Relaxed structures: Sc2InN3

In Sc2InN3, every In atom was replaced by Al or Ga. Each began in the structure of Sc2InN3, and the atoms and the lattice relaxed within its symmetry.

Sc2GaN3 (P-3m1), held on the lattice of Sc2InN3, relaxed in PBE (VASP):
{"group": "P-3m1", "cell": {"a": 3.255, "c": 7.87}, "sites": [["Ga", "1b", 0, 0, 0.5], ["N", "1a", 0, 0, 0], ["N", "2d", "1/3", "2/3", 0.6595], ["Sc", "2d", "1/3", "2/3", 0.1726]]}
